Relaxed structures: IrCu2Al3

In IrCu2Al3, every Ir atom was replaced by Ni or Ag. Each began in the structure of IrCu2Al3, and the atoms and the lattice relaxed within its symmetry.

IrCu2Al3 (Fmm2), unstable to distortion according to a learned potential, relaxed in vdW-DF-C09 (SIESTA):
{"group": "Fmm2", "cell": {"a": 4.612, "b": 8.345, "c": 8.593}, "sites": [["Al", "4a", 0, 0, 0.3237], ["Al", "8c", 0, 0.1624, 0.0178], ["Cu", "8b", 0.25, 0.25, 0.2644], ["Ir", "4a", 0, 0, 0.6118]]}

NiCu2Al3 (Fmm2), unstable to distortion according to a learned potential, relaxed in r2SCAN (VASP):
{"group": "Fmm2", "cell": {"a": 4.636, "b": 8.224, "c": 8.415}, "sites": [["Al", "4a", 0, 0, 0.3378], ["Al", "8c", 0, 0.1619, 0.0125], ["Cu", "8b", 0.25, 0.25, 0.2579], ["Ni", "4a", 0, 0, 0.6214]]}

NiCu2Al3 (Fmm2), unstable to distortion according to a learned potential, relaxed in PBEsol (VASP):
{"group": "Fmm2", "cell": {"a": 4.631, "b": 8.273, "c": 8.373}, "sites": [["Al", "4a", 0, 0, 0.3382], ["Al", "8c", 0, 0.1602, 0.0112], ["Cu", "8b", 0.25, 0.25, 0.257], ["Ni", "4a", 0, 0, 0.6254]]}

NiCu2Al3 (Fmm2), unstable to distortion according to a learned potential, relaxed in vdW-DF-C09 (SIESTA):
{"group": "Fmm2", "cell": {"a": 4.64, "b": 8.288, "c": 8.4}, "sites": [["Al", "4a", 0, 0, 0.3396], ["Al", "8c", 0, 0.1597, 0.0104], ["Cu", "8b", 0.25, 0.25, 0.2562], ["Ni", "4a", 0, 0, 0.6273]]}

AgCu2Al3 (Fmm2), unstable to distortion according to a learned potential, relaxed in PBEsol (VASP):
{"group": "Fmm2", "cell": {"a": 4.705, "b": 8.846, "c": 8.462}, "sites": [["Ag", "4a", 0, 0, 0.3608], ["Al", "4a", 0, 0, 0.6743], ["Al", "8c", 0, 0.1567, 0.9925], ["Cu", "8b", 0.25, 0.25, 0.2399]]}

AgCu2Al3 (Fmm2), unstable to distortion according to a learned potential, relaxed in vdW-DF-C09 (SIESTA):
{"group": "Fmm2", "cell": {"a": 4.729, "b": 8.849, "c": 8.504}, "sites": [["Ag", "4a", 0, 0, 0.3583], ["Al", "4a", 0, 0, 0.6726], ["Al", "8c", 0, 0.1568, 0.9934], ["Cu", "8b", 0.25, 0.25, 0.2411]]}

NiCu2Al3 (Fmm2), held on the lattice of IrCu2Al3, relaxed in r2SCAN (VASP):
{"group": "Fmm2", "cell": {"a": 4.611, "b": 8.295, "c": 8.592}, "sites": [["Al", "4a", 0, 0, 0.3378], ["Al", "8c", 0, 0.1616, 0.0141], ["Cu", "8b", 0.25, 0.25, 0.2585], ["Ni", "4a", 0, 0, 0.617]]}

NiCu2Al3 (Fmm2), held on the lattice of IrCu2Al3, relaxed in PBEsol (VASP):
{"group": "Fmm2", "cell": {"a": 4.601, "b": 8.295, "c": 8.582}, "sites": [["Al", "4a", 0, 0, 0.3389], ["Al", "8c", 0, 0.1606, 0.013], ["Cu", "8b", 0.25, 0.25, 0.2576], ["Ni", "4a", 0, 0, 0.6198]]}

NiCu2Al3 (Fmm2), held on the lattice of IrCu2Al3, relaxed in vdW-DF-C09 (SIESTA):
{"group": "Fmm2", "cell": {"a": 4.612, "b": 8.348, "c": 8.589}, "sites": [["Al", "4a", 0, 0, 0.3392], ["Al", "8c", 0, 0.1596, 0.0123], ["Cu", "8b", 0.25, 0.25, 0.2571], ["Ni", "4a", 0, 0, 0.6221]]}
